Relaxed structures: Sr2RuNbO6

A uniaxial stress strained Sr2RuNbO6 along [110]. Positive strain is tensile. The atoms and the rest of the lattice relaxed, so that the only stress is the imposed one.

Sr2RuNbO6 (I4/m), -1% uniaxial strain along [110], spin-polarized, relaxed in PBEsol (VASP):
{"group": "C2/m", "cell": {"a": 7.808, "b": 7.972, "c": 5.549, "beta": 134.64}, "sites": [["Nb", "2b", 0, 0.5, 0], ["O", "4g", 0, 0.2514, 0], ["O", "4i", 0.2169, 0.5, 0.936], ["O", "4i", 0.2198, 0, 0.5028], ["Ru", "2a", 0, 0, 0], ["Sr", "4h", 0, 0.2503, 0.5]]}

Sr2RuNbO6 (I4/m), -2% uniaxial strain along [110], spin-polarized, relaxed in PBEsol (VASP):
{"group": "C2/m", "cell": {"a": 7.729, "b": 7.998, "c": 5.52, "beta": 134.28}, "sites": [["Nb", "2b", 0, 0.5, 0], ["O", "4g", 0, 0.2515, 0], ["O", "4i", 0.214, 0.5, 0.9299], ["O", "4i", 0.2173, 0, 0.503], ["Ru", "2a", 0, 0, 0], ["Sr", "4h", 0, 0.2505, 0.5]]}

Sr2RuNbO6 (I4/m), -3% uniaxial strain along [110], spin-polarized, relaxed in PBEsol (VASP):
{"group": "C2/m", "cell": {"a": 7.65, "b": 8.027, "c": 5.49, "beta": 133.91}, "sites": [["Nb", "2b", 0, 0.5, 0], ["O", "4g", 0, 0.2515, 0], ["O", "4i", 0.2107, 0.5, 0.923], ["O", "4i", 0.2148, 0, 0.5033], ["Ru", "2a", 0, 0, 0], ["Sr", "4h", 0, 0.2508, 0.5]]}

Sr2RuNbO6 (I4/m), -3% uniaxial strain along [110], other dimensions held, spin-polarized, relaxed in PBEsol (VASP):
{"group": "C2/m", "cell": {"a": 7.65, "b": 7.948, "c": 5.494, "beta": 134.13}, "sites": [["Nb", "2b", 0, 0.5, 0], ["O", "4g", 0, 0.2512, 0], ["O", "4i", 0.2117, 0.5, 0.925], ["O", "4i", 0.215, 0, 0.5026], ["Ru", "2a", 0, 0, 0], ["Sr", "4h", 0, 0.251, 0.5]]}
